Computed properties of TaWCP (P3m1)

This crystal was derived from TaWCN (P3m1; itself made from WN by substitution) by replacing N by P.

We optimised the atoms and lattice with plane-wave PBE in VASP, keeping the symmetry. For comparison we relaxed it with the machine-learned potential PET-OMAD-S.

Computing times, on virtual CPUs of a shared server
Method | k-points | One run
PBE (VASP) | 13×13×6 | 73 s on 1 CPU
SCAN (VASP) | 13×13×6 | 3.7 min on 2 CPUs
PET-OMAD-S | n/a | under 1 s on 1 CPU
One run is the wall time to compute the 4-atom cell from scratch, at fixed geometry with those k-points, plus any analysis of its bands, orbitals and charges, which differs between methods.

A machine-learned potential finds that this structure, once disturbed, distorts and gains at least 16 meV per atom. The density of states is a broadened average over interpolated bands, and can be 20% or more from the value at the Fermi level itself. The formation energy's elemental references include diamond-cubic C and orthorhombic P. The Fermi velocity is from interpolated bands, which at times puts it 10 to 20% too low.

{"space_group": "P3m1 (No. 156)", "abc_angstrom": [3.463, 3.463, 6.229], "angles": [90, 90, 120], "sites": [["C", "1b", 0.3333, 0.6667, 0.9458], ["P", "1c", 0.6667, 0.3333, 0.5457], ["Ta", "1b", 0.3333, 0.6667, 0.3088], ["W", "1c", 0.6667, 0.3333, 0.9497]]}

Formation energy (eV/atom): PBE gives 0.131
Volume per atom (Å³): PBE gives 16.17, PET-OMAD-S gives 15.77
Density of states at E_F (states/eV per atom): PBE gives 0.92
Mean Fermi velocity (10⁵ m/s): PBE gives 2.7

It has no band gap in PBE, and the states at the Fermi level are mainly W d and Ta d.

At 0 K, PET-OMAD-S finds it unstable against strain. In PBE it is unstable against its elements.